Relaxed structures: Li2AlGa2As

Films of Li2AlGa2As with (11-20) faces were cut to different thicknesses. Each has the bulk's composition, and bare surfaces. Indices refer to the conventional cell of the ordered crystal (P3m1). The in-plane lattice was held at the bulk's, and all atoms relaxed.

Li2AlGa2As (P3m1), relaxed in PBEsol (GPAW):
{"group": "P3m1", "cell": {"a": 4.282, "c": 6.768}, "sites": [["Al", "1c", "2/3", "1/3", 0.0398], ["As", "1b", "1/3", "2/3", 0.5713], ["Ga", "1b", "1/3", "2/3", 0.9655], ["Ga", "1c", "2/3", "1/3", 0.4288], ["Li", "1a", 0, 0, 0.22], ["Li", "1a", 0, 0, 0.7746]]}

The (11-20) surface of Li2AlGa2As (P3m1), 4.3 Å film, relaxed in PBEsol (GPAW):
12
Lattice="6.7682 0 0 0 7.4175 0 0 0 15.1278" pbc="T T F"
Al 6.424 6.202 6.195
Li 1.686 3.638 6.322
Li 5.306 3.645 6.301
Ga 3.918 6.389 6.664
Ga 0.211 1.154 6.84
As 2.759 1.224 6.788
Ga 0.211 4.863 8.288
As 2.759 4.933 8.34
Ga 3.918 2.68 8.464
Li 1.686 7.347 8.805
Li 5.306 7.354 8.826
Al 6.424 2.494 8.933

The (11-20) surface of Li2AlGa2As (P3m1), 6.4 Å film, relaxed in PBEsol (GPAW):
18
Lattice="6.7682 0 0 0 7.4175 0 0 0 17.2556" pbc="T T F"
Al 6.502 6.037 6.142
Li 4.958 3.43 6.27
As 2.881 1.309 6.49
Ga 0.333 1.086 6.627
Li 1.494 3.731 6.59
Ga 3.95 6.371 6.603
Li 5.481 0.027 8.628
Li 1.984 0.101 8.628
Ga 3.748 2.413 8.628
Al 6.382 2.624 8.628
As 2.865 5.016 8.628
Ga 0.217 5.229 8.628
Ga 0.333 1.086 10.629
Li 1.494 3.731 10.665
Ga 3.95 6.371 10.652
As 2.881 1.309 10.766
Li 4.958 3.43 10.986
Al 6.502 6.037 11.114

The (11-20) surface of Li2AlGa2As (P3m1), 8.5 Å film, relaxed in PBEsol (GPAW):
24
Lattice="6.7682 0 0 0 7.4175 0 0 0 19.3834" pbc="T T F"
Al 6.504 5.96 6.126
Li 4.954 3.313 6.185
Ga 0.254 0.998 6.528
Li 1.456 3.678 6.515
As 2.823 1.289 6.659
Ga 4.073 6.482 6.677
Al 6.463 2.577 8.483
As 2.879 5.02 8.536
Ga 0.238 5.114 8.604
Ga 3.825 2.495 8.675
Li 1.731 0.085 8.779
Li 5.41 0.076 8.796
Li 1.731 3.794 10.604
Li 5.41 3.784 10.587
Ga 3.825 6.204 10.708
As 2.879 1.311 10.847
Ga 0.238 1.405 10.78
Al 6.463 6.285 10.9
Ga 4.073 2.773 12.706
As 2.823 4.998 12.724
Ga 0.254 4.706 12.856
Li 1.456 7.387 12.869
Li 4.954 7.022 13.198
Al 6.504 2.252 13.258
